Relaxed structures: SnGe5

In SnGe5, one Sn atom in 8 was replaced by Si or Ga. All runs used one cell of 48 atoms, in which the atoms and the lattice relaxed.

Si substituting for Sn in SnGe5 (P21/m), 1 in 8, relaxed in r2SCAN:
48
Lattice="-7.1192 8.205 -0.0036 -7.1192 -8.205 -0.0036 -7.1141 0 10.0472" pbc="T T T"
Ge -6.524 -7.16 0.308
Ge -6.524 -3.096 0.308
Ge -10.096 -1.015 0.437
Ge -2.977 -1.036 0.441
Ge -6.506 1.026 0.35
Ge -10.108 3.077 0.417
Ge -2.974 3.077 0.403
Ge -6.506 5.128 0.35
Ge -10.106 -5.128 2.895
Sn -6.519 -3.098 2.945
Ge -10.093 -1.003 2.919
Sn -13.638 1.046 2.942
Ge -10.095 3.077 2.893
Ge -10.093 7.156 2.919
Sn -13.622 -3.076 2.967
Sn -6.503 1.025 2.971
Ge -9.016 -7.181 3.73
Ge -9.016 -3.075 3.73
Ge -8.989 1.053 3.775
Ge -8.989 5.1 3.775
Ge -12.352 -5.128 3.888
Ge -12.339 -1.008 3.852
Ge -5.22 -1.043 3.855
Ge -12.327 3.077 3.869
Ge -9.058 -3.076 6.174
Ge -16.177 1.025 6.17
Ge -8.913 1.153 6.242
Ge -8.913 5.001 6.242
Ge -12.326 -0.987 6.302
Ge -12.334 3.077 6.319
Ge -12.326 7.141 6.302
Ge -12.504 -5.128 6.353
Ge -11.306 -7.172 7.142
Ge -11.306 -3.084 7.142
Sn -14.844 -1.031 7.062
Sn -7.725 -1.02 7.066
Sn -14.851 3.077 7.062
Si -7.727 3.077 7.071
Ge -11.194 1.05 7.157
Ge -11.194 5.104 7.157
Ge -14.854 -5.128 9.521
Ge -18.365 -3.073 9.626
Ge -11.255 -3.073 9.614
Ge -18.374 1.022 9.61
Ge -11.245 1.021 9.629
Ge -14.844 -1.02 9.684
Ge -14.847 3.077 9.686
Ge -14.844 7.174 9.684

Si substituting for Sn in SnGe5 (P21/m), 1 in 8, relaxed in PBEsol:
48
Lattice="-7.1164 8.2067 -0.0029 -7.1164 -8.2067 -0.0029 -7.1123 0 10.0295" pbc="T T T"
Ge -6.521 -7.16 0.304
Ge -6.521 -3.098 0.304
Ge -6.504 1.026 0.345
Ge -6.504 5.129 0.345
Ge -10.093 -1.015 0.434
Ge -2.976 -1.037 0.437
Ge -10.106 3.078 0.41
Ge -2.973 3.078 0.398
Ge -10.1 -5.129 2.887
Sn -6.516 -3.1 2.939
Ge -10.087 -1.001 2.912
Sn -13.633 1.048 2.936
Ge -10.09 3.078 2.884
Ge -10.087 7.156 2.912
Sn -13.617 -3.077 2.962
Sn -6.501 1.026 2.965
Ge -9.013 -7.184 3.719
Ge -9.013 -3.075 3.719
Ge -12.336 -1.008 3.845
Ge -5.22 -1.044 3.848
Ge -8.987 1.054 3.767
Ge -8.987 5.101 3.767
Ge -12.345 -5.129 3.885
Ge -12.321 3.078 3.867
Ge -9.058 -3.077 6.163
Ge -16.174 1.025 6.16
Ge -8.908 1.154 6.232
Ge -8.908 5.001 6.232
Ge -12.502 -5.129 6.348
Ge -12.322 -0.986 6.296
Ge -12.328 3.078 6.317
Ge -12.322 7.141 6.296
Sn -14.84 -1.03 7.049
Sn -14.847 3.078 7.05
Ge -11.307 -7.173 7.132
Ge -11.307 -3.086 7.132
Sn -7.724 -1.021 7.052
Ge -11.188 1.049 7.149
Si -7.724 3.078 7.061
Ge -11.188 5.106 7.149
Ge -14.851 -5.129 9.507
Ge -18.357 -3.072 9.616
Ge -11.25 -3.073 9.601
Ge -18.367 1.021 9.598
Ge -11.24 1.021 9.619
Ge -14.839 -1.021 9.671
Ge -14.843 3.078 9.672
Ge -14.839 7.176 9.671

Ga substituting for Sn in SnGe5 (P21/m), 1 in 8, relaxed in r2SCAN:
48
Lattice="-7.1264 8.1946 -0.0141 -7.1264 -8.1946 -0.0141 -7.1065 0 10.0602" pbc="T T T"
Ge -6.532 -7.141 0.321
Ge -6.532 -3.103 0.321
Ge -6.512 1.021 0.342
Ge -6.512 5.125 0.342
Ge -10.084 -5.122 0.393
Ge -10.111 -1.022 0.41
Ge -2.984 -1.027 0.424
Ge -10.121 3.073 0.405
Ge -10.117 -5.122 2.876
Ge -10.104 -1.014 2.89
Ge -2.978 -1.035 2.905
Sn -13.639 1.03 2.937
Ge -10.097 3.073 2.884
Sn -13.642 -3.083 2.955
Sn -6.512 -3.078 2.951
Sn -6.515 1.034 2.969
Ge -9.018 -7.169 3.73
Ge -9.018 -3.075 3.73
Ge -9.012 1.031 3.773
Ge -9.012 5.115 3.773
Ge -12.341 -5.122 3.898
Ge -12.343 -1.024 3.861
Ge -5.216 -1.025 3.875
Ge -12.333 3.073 3.865
Ge -9.036 -3.067 6.176
Ge -16.163 1.018 6.162
Ge -8.942 1.151 6.223
Ge -8.942 4.995 6.223
Ge -12.488 -5.122 6.349
Ge -12.339 -1.015 6.31
Ge -12.33 3.073 6.315
Ge -12.339 7.161 6.31
Ge -11.281 -7.144 7.14
Ge -11.281 -3.099 7.14
Sn -14.862 -1.052 7.051
Sn -7.735 -0.997 7.065
Ge -11.206 1.026 7.145
Sn -14.847 3.073 7.059
Ga -7.717 3.073 7.084
Ge -11.206 5.119 7.145
Ge -14.851 -5.122 9.537
Ge -18.367 -3.079 9.609
Ge -11.255 -3.069 9.619
Ge -18.381 1.021 9.604
Ge -11.241 1.03 9.623
Ge -14.841 -1.029 9.681
Ge -14.847 3.073 9.688
Ge -14.841 7.175 9.681

Ga substituting for Sn in SnGe5 (P21/m), 1 in 8, relaxed in PBEsol:
48
Lattice="-7.1204 8.1875 -0.0144 -7.1204 -8.1875 -0.0144 -7.1002 0 10.0544" pbc="T T T"
Ge -6.527 -7.133 0.32
Ge -6.527 -3.101 0.32
Ge -6.506 1.02 0.339
Ge -6.506 5.12 0.339
Ge -10.075 -5.117 0.39
Ge -10.102 -1.021 0.406
Ge -2.982 -1.026 0.421
Ge -10.114 3.07 0.401
Ge -10.108 -5.117 2.87
Sn -6.506 -3.076 2.949
Ge -10.095 -1.013 2.884
Ge -2.975 -1.034 2.898
Sn -13.627 1.029 2.934
Ge -10.086 3.07 2.876
Sn -13.631 -3.082 2.95
Sn -6.511 1.035 2.964
Ge -9.01 -7.163 3.724
Ge -9.01 -3.072 3.724
Ge -9.006 1.029 3.769
Ge -9.006 5.111 3.769
Ge -12.329 -5.117 3.898
Ge -12.332 -1.024 3.86
Ge -5.212 -1.023 3.875
Ge -12.32 3.07 3.866
Ge -9.03 -3.064 6.17
Ge -16.15 1.018 6.156
Ge -8.933 1.154 6.218
Ge -8.933 4.986 6.218
Ge -12.48 -5.117 6.349
Ge -12.329 -1.015 6.31
Ge -12.317 3.07 6.315
Ge -12.329 7.155 6.31
Sn -14.85 -1.052 7.047
Ge -11.273 -7.137 7.139
Ge -11.273 -3.098 7.139
Sn -7.73 -0.995 7.061
Ge -11.195 1.024 7.144
Sn -14.833 3.07 7.055
Ga -7.708 3.07 7.086
Ge -11.195 5.117 7.144
Ge -14.84 -5.117 9.533
Ge -18.351 -3.076 9.605
Ge -11.245 -3.066 9.615
Ge -18.365 1.019 9.6
Ge -11.231 1.029 9.62
Ge -14.829 -1.029 9.675
Ge -14.836 3.07 9.682
Ge -14.829 7.169 9.675
